Trigonal ZrTaWN3 from first principles

ZrTaWN3 was derived from ZrTaMoN3 (P3m1; itself made from MoN by substitution) by replacing Mo by W.

We optimised the atoms and lattice with plane-wave PBE in Quantum ESPRESSO, keeping the symmetry. For comparison we relaxed it with the machine-learned potential SevenNet-0.

Computing times, on virtual CPUs of a shared server
Method | k-points | One run
PBE (Quantum ESPRESSO) | 11×11×2 | 3.1 min on 8 CPUs
r2SCAN (VASP) | 11×11×2 | not given
SevenNet-0 | n/a | under 1 s on 1 CPU
One run is the wall time to compute the 12-atom cell from scratch, at fixed geometry with those k-points, plus any analysis of its bands, orbitals and charges, which differs between methods.

A machine-learned potential finds that this structure, once disturbed, distorts and gains at least 15 meV per atom. The density of states is a broadened average over interpolated bands, and can be 20% or more from the value at the Fermi level itself.

data_ZrTaWN3
_symmetry_space_group_name_H-M 'P3m1'
_symmetry_Int_Tables_number 156
_cell_length_a 2.958
_cell_length_b 2.958
_cell_length_c 17.626
_cell_angle_alpha 90
_cell_angle_beta 90
_cell_angle_gamma 120
loop_
_atom_site_label
_atom_site_fract_x
_atom_site_fract_y
_atom_site_fract_z
N1 0.6667 0.3333 0.0863
N2 0.3333 0.6667 0.2466
N3 0.6667 0.3333 0.406
N4 0.3333 0.6667 0.5817
N5 0.6667 0.3333 0.7579
N6 0.3333 0.6667 0.9208
Zr1 0 0 0.4972
Zr2 0 0 0.667
W1 0 0 0.1678
W2 0 0 0.3292
Ta1 0 0 0.0033
Ta2 0 0 0.8362

Property | PBE | SevenNet-0
Formation energy (eV/atom) | −0.778 | −0.804
Volume per atom (Å³) | 11.13 | 11.07
Bulk modulus (GPa) | n/a | 299
Density of states within 0.4 eV of E_F (states/eV per atom) | 0.38 | n/a

It has no band gap in PBE, and the states at the Fermi level are mainly Zr d, W d and Ta d.

At 0 K, SevenNet-0 finds it unstable, with imaginary vibration in a supercell of 48 atoms (down to 61i cm⁻¹).